Computed properties of CsSrGa4H4 (P2/m)

This crystal was modelled from CsEuGa4H4 (P2/m; itself made from BaGa2H2 by substitution) by replacing Eu by Sr.

How was it computed?
The geometry is from PBEsol (420 eV cutoff) under symmetry constraints. Values from the machine-learned potential PET-OMat-S follow a separate relaxation.

Computing times, on virtual CPUs of a shared Intel Xeon (Granite Rapids) server
Method | k-points | One run
PBEsol | 6×8×4 | 38 s on 1 CPU
r2SCAN | 6×8×4 | 3.2 min on 1 CPU
PET-OMat-S | n/a | under 1 s on 1 CPU
One run is the wall time to compute the 10-atom cell from scratch, at fixed geometry with those k-points, plus any analysis of its bands, orbitals and charges, which differs between methods.

The density of states is a broadened average over interpolated bands, and can be 20% or more from the value at the Fermi level itself.

Where are the atoms?
data_CsSrGa4H4
_symmetry_space_group_name_H-M 'P2/m'
_symmetry_Int_Tables_number 10
_cell_length_a 5.426
_cell_length_b 4.381
_cell_length_c 7.573
_cell_angle_alpha 90
_cell_angle_beta 90.45
_cell_angle_gamma 90
loop_
_atom_site_label
_atom_site_fract_x
_atom_site_fract_y
_atom_site_fract_z
H1 0.1786 0 0.7043
H2 0.1272 0.5 0.1317
Ga1 0.5175 0 0.3247
Ga2 0.4361 0.5 0.1604
Cs1 0 0.5 0.5
Sr1 0 0 0

What does the calculation predict?
Formation energy (eV/atom): PBEsol gives −0.278, PET-OMat-S gives −0.243
Volume per atom (Å³): PBEsol gives 18.00, PET-OMat-S gives 19.23
Bulk modulus (GPa): PET-OMat-S gives 30
Density of states at E_F (states/eV per atom): PBEsol gives 0.14

It has no band gap in PBEsol, and the states at the Fermi level are mainly Ga p.

What is known of its stability?
At 0 K, PET-OMat-S finds no imaginary vibration in a supercell of 40 atoms.